Magnetic moments of Eu2SmRu6Sn5 (Immm)

The starting structure is that of Sm3Co6Sn5 (Immm), with the Sm on one of its sites replaced by Eu, and Co replaced by Ru.

VASP relaxed the atoms and the lattice in PBE+U, with PBE PAW potentials (Ru_pv, Sn_d, Sm_3, Eu), a 520 eV cutoff, Gaussian smearing of 0.1 eV, U = 6 eV on Eu f and 6×6×6 k-points along the computed cell's own vectors. The spins are collinear and spin–orbit coupling is left out, so no moment has an orbital part. An atom's moment is the part within a sphere round it, so the atoms' moments needn't add up to the cell's. In a test, a search of spin orders like the one below ended with antiparallel spins for three in four known antiferromagnets, and with parallel ones for seven in eight ferromagnets.

Computing times, on virtual CPUs of a shared Intel Xeon server
Method | k-points | Work | Runs | Total CPU time
PBE+U (VASP) | 6×6×6 | 1 cell of 14 atoms, relaxed | 5 | 76 h
A total includes any relaxation, mostly from another method's geometry, and further runs for band edges, spin states, other properties or references, whose cells and meshes can differ.

The 4f electrons of Sm are frozen in the core, as in Sm³⁺, so no computed moment includes theirs. By Hund's rules the free ion has 0.71 μB, from spin and orbit together, and a crystal's field can lower that. The PBE+U formation energy is against the pure elements, each relaxed by the same method, and has no fitted corrections. In a test on known compounds, such values lay typically 0.05 eV per atom from measured enthalpies, and over 0.18 in one case of ten. It doesn't show whether the crystal is stable against other compounds.

The crystal is orthorhombic (Immm). Its 14-atom cell in extended XYZ format, in Å:
14
Lattice="4.5891 0 0 -2.2945 4.9588 6.5352 2.2945 -4.9588 6.5352" pbc="T T T"
Ru 2.295 -2.335 7.912
Ru 2.295 2.335 5.159
Ru 2.295 2.335 7.912
Ru 0 2.194 6.535
Ru 4.589 -2.194 6.535
Ru 2.295 -2.335 5.159
Sn 2.295 1.571 10.655
Sn 2.295 1.571 2.415
Sn 2.295 -1.571 10.655
Sn 2.295 0 6.535
Sn 2.295 -1.571 2.415
Sm 0 0 0
Eu 0 0 4.133
Eu 0 0 8.937

Spin moments in μB, without the 4f electrons of Sm, in the same order of atoms:
PBE+U: −0.11 −0.11 −0.11 −0.31 −0.31 −0.11 0.00 0.00 0.00 0.01 0.00 0.03 6.69 6.69

Net spin moment of the 14-atom cell, without the 4f electrons of Sm: PBE+U gives 13.23 μB
Formation energy: PBE+U gives −0.209 eV/atom
Volume: PBE+U gives 21.25 Å³ per atom

In PBE+U the state given has parallel spins, and no gap or one of under 0.1 eV. Its spins started with sizes of 7 μB on Eu. The crystal was first relaxed from a start with parallel spins, and one other pattern of signs was then tried at that geometry. The first state is the one given. The other had antiparallel spins that cancel, and lay 5 meV per atom of Eu above it. So small a difference leaves the true order open. The relaxation kept the symmetry of the atoms and their starting spins. Any distortions of under 0.02 Å were then averaged out.